Computed properties of Cs4HF3 (Pm-3m)

Cs4HF3 was derived from CsF (Fm-3m) by replacing 25% of the F by H in an ordered pattern.

Method
Structure relaxed by PBEsol in the program VASP.

Computing times, on virtual CPUs of a shared server
Method | k-points | One run
PBEsol (VASP) | 5×5×5 | 1.9 min on 1 CPU
One run is the wall time to compute the 8-atom cell from scratch, at fixed geometry with those k-points, plus any analysis of its bands, orbitals and charges, which differs between methods.

The thermal expansion is from quasi-harmonic theory to first order, for the perfect crystal. Against 85 measured crystals, PBEsol's mean coefficient was typically 8% off in insulators and 12% in metals, mostly too low, and one time in ten a quarter off or more. The phonons were computed in supercells, with k-meshes of their own.

Structure
The crystal is cubic (Pm-3m). Its primitive cell in JSON:
{"lattice_angstrom": [[0.0, -6.0025, 0.0], [-6.0025, 0.0, 0.0], [0.0, 0.0, -6.0025]], "species": ["H", "F", "F", "F", "Cs", "Cs", "Cs", "Cs"], "fractional": [[0.5, 0.5, 0.5], [0.5, 0.0, 0.0], [0.0, 0.5, 0.0], [0.0, 0.0, 0.5], [0.0, 0.0, 0.0], [0.0, 0.5, 0.5], [0.5, 0.0, 0.5], [0.5, 0.5, 0.0]]}

Properties
Band gap (eV): PBEsol gives 2.63
Formation energy (eV/atom): PBEsol gives −2.052
Volume per atom (Å³): PBEsol gives 27.03
Mean linear thermal expansion coefficient at 300 K (10⁻⁶/K): PBEsol gives 38.4

In PBEsol the gap is indirect; the valence edge is mainly H s and Cs p; the conduction edge is mainly Cs d.

Stability
At 0 K, PBEsol finds no imaginary vibration at the zone centre. Its PBEsol energy of mixing from CsF and CsH in the Fm-3m structure is +4 meV/atom.